Relaxed structures: Co5Pt6Ni

Films of Co5Pt6Ni with (001) faces were cut to different thicknesses. Each has the bulk's composition, and bare surfaces. Indices refer to the conventional cell of the ordered crystal (Immm). On the tetragonal axes of the simpler crystal in which Co and Ni aren't told apart, (001) is of the type {110}. The in-plane lattice was held at the bulk's, and all atoms relaxed.

The (001) surface of Co5Pt6Ni (Immm), 5.6 Å film, spin-polarized, relaxed in PBEsol:
12
Lattice="3.7646 0 0 0 7.2952 0 0 0 16.8294" pbc="T T F"
Co 0 0 6.582
Pt 1.882 1.805 6.552
Co 0 3.648 6.613
Pt 1.882 5.49 6.552
Ni 1.882 0 8.415
Pt 0 1.83 8.415
Co 1.882 3.648 8.415
Pt 0 5.465 8.415
Co 0 0 10.247
Co 0 3.648 10.217
Pt 1.882 1.805 10.277
Pt 1.882 5.49 10.277

The (001) surface of Co5Pt6Ni (Immm), 11.3 Å film, spin-polarized, relaxed in PBEsol:
24
Lattice="3.7646 0 0 0 7.2952 0 0 0 22.4793" pbc="T T F"
Pt 1.882 1.784 6.543
Pt 1.882 5.511 6.543
Co 0 0 6.617
Co 0 3.648 6.636
Co 1.882 3.648 8.301
Ni 1.882 0 8.4
Pt 0 1.828 8.421
Pt 0 5.467 8.421
Pt 1.882 1.834 10.294
Co 0 3.648 10.344
Pt 1.882 5.461 10.294
Co 0 0 10.354
Co 1.882 0 12.135
Co 1.882 3.648 12.126
Pt 0 1.814 12.185
Pt 0 5.481 12.185
Pt 1.882 1.82 14.058
Ni 0 3.648 14.079
Pt 1.882 5.476 14.058
Co 0 0 14.178
Co 1.882 0 15.844
Pt 0 1.863 15.936
Co 1.882 3.648 15.862
Pt 0 5.432 15.936

The (001) surface of Co5Pt6Ni (Immm), 16.9 Å film, spin-polarized, relaxed in PBEsol:
36
Lattice="3.7646 0 0 0 7.2952 0 0 0 28.1293" pbc="T T F"
Pt 1.882 1.784 6.536
Pt 1.882 5.512 6.536
Co 0 0 6.607
Co 0 3.648 6.626
Co 1.882 3.648 8.301
Ni 1.882 0 8.398
Pt 0 1.829 8.413
Pt 0 5.466 8.413
Co 0 0 10.346
Pt 1.882 1.832 10.289
Co 0 3.648 10.335
Pt 1.882 5.463 10.289
Co 1.882 3.648 12.141
Co 1.882 0 12.161
Pt 0 1.82 12.18
Pt 0 5.475 12.18
Co 0 0 14.065
Pt 1.882 1.825 14.065
Ni 0 3.648 14.065
Pt 1.882 5.47 14.065
Pt 0 1.82 15.949
Pt 0 5.475 15.949
Co 1.882 0 15.968
Co 1.882 3.648 15.988
Co 0 0 17.783
Pt 1.882 1.832 17.84
Co 0 3.648 17.794
Pt 1.882 5.463 17.84
Ni 1.882 0 19.731
Pt 0 1.829 19.716
Pt 0 5.466 19.716
Co 1.882 3.648 19.828
Co 0 0 21.522
Co 0 3.648 21.504
Pt 1.882 1.784 21.593
Pt 1.882 5.512 21.593
